Relaxed structures: YScSe

Biaxial strain was applied to YScSe in the (001) plane. Positive strain is tensile. Indices refer to the conventional cell of the ordered crystal (P4/nmm). The atoms and the rest of the lattice relaxed, so that the only stress is the imposed one.

YScSe (P4/nmm), -1.6% biaxial strain in the (001) plane, relaxed in r2SCAN (VASP):
{"group": "P4/nmm", "origin": 2, "cell": {"a": 3.977, "c": 8.122}, "sites": [["Sc", "2a", 0.25, 0.75, 0], ["Se", "2c", 0.25, 0.25, 0.2558], ["Y", "2c", 0.25, 0.25, 0.6358]]}

YScSe (P4/nmm), -1.6% biaxial strain in the (001) plane, relaxed in PBEsol (VASP):
{"group": "P4/nmm", "origin": 2, "cell": {"a": 3.934, "c": 7.98}, "sites": [["Sc", "2a", 0.25, 0.75, 0], ["Se", "2c", 0.25, 0.25, 0.2569], ["Y", "2c", 0.25, 0.25, 0.6373]]}

YScSe (P4/nmm), -0.8% biaxial strain in the (001) plane, relaxed in r2SCAN (VASP):
{"group": "P4/nmm", "origin": 2, "cell": {"a": 4.01, "c": 8.085}, "sites": [["Sc", "2a", 0.25, 0.75, 0], ["Se", "2c", 0.25, 0.25, 0.256], ["Y", "2c", 0.25, 0.25, 0.6365]]}

YScSe (P4/nmm), -0.8% biaxial strain in the (001) plane, relaxed in PBEsol (VASP):
{"group": "P4/nmm", "origin": 2, "cell": {"a": 3.966, "c": 7.943}, "sites": [["Sc", "2a", 0.25, 0.75, 0], ["Se", "2c", 0.25, 0.25, 0.2571], ["Y", "2c", 0.25, 0.25, 0.6381]]}

YScSe (P4/nmm), +0.8% biaxial strain in the (001) plane, relaxed in r2SCAN (VASP):
{"group": "P4/nmm", "origin": 2, "cell": {"a": 4.074, "c": 8.01}, "sites": [["Sc", "2a", 0.25, 0.75, 0], ["Se", "2c", 0.25, 0.25, 0.2564], ["Y", "2c", 0.25, 0.25, 0.6381]]}

YScSe (P4/nmm), +0.8% biaxial strain in the (001) plane, relaxed in PBEsol (VASP):
{"group": "P4/nmm", "origin": 2, "cell": {"a": 4.03, "c": 7.866}, "sites": [["Sc", "2a", 0.25, 0.75, 0], ["Se", "2c", 0.25, 0.25, 0.2574], ["Y", "2c", 0.25, 0.25, 0.64]]}

YScSe (P4/nmm), +1.6% biaxial strain in the (001) plane, relaxed in r2SCAN (VASP):
{"group": "P4/nmm", "origin": 2, "cell": {"a": 4.107, "c": 7.972}, "sites": [["Sc", "2a", 0.25, 0.75, 0], ["Se", "2c", 0.25, 0.25, 0.2566], ["Y", "2c", 0.25, 0.25, 0.6389]]}

YScSe (P4/nmm), +1.6% biaxial strain in the (001) plane, relaxed in PBEsol (VASP):
{"group": "P4/nmm", "origin": 2, "cell": {"a": 4.062, "c": 7.828}, "sites": [["Sc", "2a", 0.25, 0.75, 0], ["Se", "2c", 0.25, 0.25, 0.2576], ["Y", "2c", 0.25, 0.25, 0.641]]}

YScSe (P4/nmm), +1.6% biaxial strain in the (001) plane, other dimensions held, relaxed in r2SCAN (VASP):
{"group": "P4/nmm", "origin": 2, "cell": {"a": 4.107, "c": 8.049}, "sites": [["Sc", "2a", 0.25, 0.75, 0], ["Se", "2c", 0.25, 0.25, 0.2561], ["Y", "2c", 0.25, 0.25, 0.6383]]}

YScSe (P4/nmm), +1.6% biaxial strain in the (001) plane, other dimensions held, relaxed in PBEsol (VASP):
{"group": "P4/nmm", "origin": 2, "cell": {"a": 4.062, "c": 7.905}, "sites": [["Sc", "2a", 0.25, 0.75, 0], ["Se", "2c", 0.25, 0.25, 0.2572], ["Y", "2c", 0.25, 0.25, 0.6403]]}
